Relaxed structures: Nb4Ru5Ni

Films of Nb4Ru5Ni were cut with (100) or (110) faces. Each has the bulk's composition, and bare surfaces. Indices refer to the conventional cell of the ordered crystal (C2/m). The in-plane lattice was held at the bulk's, and all atoms relaxed.

Nb4Ru5Ni (C2/m), relaxed in PBEsol (VASP):
{"group": "C2/m", "cell": {"a": 14.194, "b": 4.182, "c": 5.308, "beta": 109.87}, "sites": [["Nb", "4i", 0.0827, 0.5, 0.3428], ["Nb", "4i", 0.1959, 0, 0.1313], ["Ni", "2a", 0, 0, 0], ["Ru", "2c", 0, 0, 0.5], ["Ru", "4i", 0.1142, 0.5, 0.8628], ["Ru", "4i", 0.2032, 0, 0.622]]}

The (100) surface of Nb4Ru5Ni (C2/m), 13.4 Å film, relaxed in r2SCAN (VASP):
20
Lattice="4.2199 0 0 0 5.3387 0 0 0 25.1015" pbc="T T F"
Nb 2.11 2.091 6.542
Ru 2.11 4.606 6.715
Ru 0 1.29 7.739
Nb 0 3.895 7.965
Ni 2.11 2.519 9.146
Ru 2.11 5.244 9.257
Nb 0 1.018 10.308
Ru 0 3.739 10.707
Nb 2.11 2.693 11.805
Ru 2.11 0.072 11.96
Ru 0 1.864 13.141
Nb 0 4.582 13.296
Ru 2.11 3.536 14.395
Nb 2.11 0.918 14.794
Ru 0 2.03 15.844
Ni 0 4.756 15.955
Nb 2.11 3.38 17.136
Ru 2.11 0.646 17.362
Ru 0 2.669 18.387
Nb 0 5.184 18.559

The (100) surface of Nb4Ru5Ni (C2/m), 13.4 Å film, relaxed in PBEsol (VASP):
20
Lattice="4.1823 0 0 0 5.3082 0 0 0 25.1015" pbc="T T F"
Nb 2.091 2.113 6.582
Ru 2.091 4.624 6.735
Ru 0 1.292 7.774
Nb 0 3.894 7.997
Ni 2.091 2.512 9.173
Ru 2.091 5.217 9.273
Nb 0 1.033 10.332
Ru 0 3.736 10.716
Nb 2.091 2.679 11.814
Ru 2.091 0.074 11.958
Ru 0 1.851 13.144
Nb 0 4.554 13.288
Ru 2.091 3.498 14.385
Nb 2.091 0.892 14.769
Ru 0 2.016 15.828
Ni 0 4.722 15.928
Nb 2.091 3.339 17.104
Ru 2.091 0.633 17.328
Ru 0 2.609 18.366
Nb 0 5.12 18.52

The (110) surface of Nb4Ru5Ni (C2/m), 8.0 Å film, relaxed in r2SCAN (VASP):
20
Lattice="5.3387 -0.0134 0 -2.4426 7.0437 0 0 0 20.321" pbc="T T F"
Nb 1.346 6.393 6.728
Ru -1.2 6.227 6.778
Nb -0.56 3.706 7.189
Ru 1.951 3.718 7.433
Ru 2.775 1.231 8.142
Ni 0.134 1.456 8.195
Nb 3.166 5.702 8.882
Ru 0.533 5.655 8.982
Ru 4.068 3.364 9.653
Nb 1.385 2.973 9.918
Nb 3.944 0.787 10.403
Ru 1.261 0.396 10.668
Ru 2.354 5.148 11.339
Nb -0.279 5.102 11.439
Ni -0.143 2.317 12.126
Ru 2.554 2.529 12.179
Ru 3.378 0.042 12.888
Nb 0.551 0.068 13.132
Ru -1.252 4.59 13.543
Nb 1.541 4.411 13.593

The (110) surface of Nb4Ru5Ni (C2/m), 8.0 Å film, relaxed in PBEsol (VASP):
20
Lattice="5.3082 -0.0005 0 -2.4118 6.9947 0 0 0 20.321" pbc="T T F"
Ru -1.117 6.156 6.797
Nb 1.385 6.416 6.759
Nb -0.381 3.68 7.229
Ru 2.124 3.883 7.422
Ru 2.718 1.251 8.193
Ni 0.074 1.309 8.283
Nb 3.187 5.715 8.921
Ru 0.551 5.63 8.995
Ru 4.06 3.325 9.611
Nb 1.413 2.955 9.859
Nb 3.895 0.795 10.462
Ru 1.248 0.424 10.71
Ru 2.345 5.115 11.325
Nb -0.291 5.029 11.4
Ni -0.074 2.441 12.038
Ru 2.59 2.499 12.128
Ru 0.772 6.861 12.899
Nb 0.381 0.07 13.092
Ru -1.296 4.589 13.524
Nb 1.511 4.328 13.562
